SrB2S4 (Cccm)

The starting structure is a calculated one from the Alexandria database (agm006038817).

The geometry is from r2SCAN (our DFT code, 500 eV cutoff) under symmetry constraints. Single-point runs followed with the hybrid HSE06 (VASP). Values from PBEsol (our DFT code) follow a separate relaxation.

Computing times, on virtual CPUs of a shared AMD EPYC server
Method | k-points | One run
r2SCAN (our DFT code) | 5×5×2 | 35 s on 1 CPU
PBEsol (our DFT code) | 5×5×2 | 18 s on 1 CPU
TASK (VASP) | 5×5×2 | not given
mBJ (VASP) | 5×5×2 | not given
HSE06 (VASP) | 3×3×1 | not given
revPBE0 (our DFT code) | 4×4×2 | 52 s on 2 CPUs
One run is the wall time to compute the 14-atom cell from scratch, at fixed geometry with those k-points, plus any analysis of its bands, orbitals and charges, which differs between methods. Semilocal runs correct the energies, forces and stresses of revPBE0 (our DFT code) for a coarse k-mesh, and a single run's time leaves them out.

The formation energy's elemental references include the S8 molecule. For the thermal conductivity, force constants were fitted to randomly displaced supercells, with k-meshes of their own, for the phonons' Boltzmann equation with three-phonon, four-phonon and isotope scattering. The crystal is perfect, ordered and at its 0 K volume, and conduction and scattering by electrons are left out. With r2SCAN or PBEsol, half of about 90 measured crystals came within a fifth and nine in ten within a factor of 2, not counting the softest and most anharmonic, for which no value is given. A learned potential lacks long-range dipole forces, and is typically 10 to 25% from DFT.

The crystal is orthorhombic, Cccm (No. 66), with a = 5.201 Å, b = 10.262 Å, c = 10.290 Å. Its sites are B 8l (0.000, 0.7466, 0); S 8k (1/4, 1/4, 0.3605), 8l (0.246, 0.1103, 0); Sr 4a (0, 0, 1/4).

Property | r2SCAN | HSE06 | PBEsol
Band gap (eV) | 2.72 | 3.47 | 2.29
Formation energy (eV/atom) | −1.125 | n/a | −1.012
Volume per atom (Å³) | 19.62 | n/a | 18.94
Mean lattice thermal conductivity at 300 K (W/(m K)) | 8.53 | n/a | 7.70

In r2SCAN the gap is nearly direct; the valence edge is mainly S p; the conduction edge is mainly B s and Sr d. revPBE0 typically makes a semiconductor's gap 0.6 eV too wide. The hybrid revPBE0 in our DFT code disagrees on the band gap, giving 4.35 eV.

At 0 K, r2SCAN finds no imaginary vibration at the zone centre.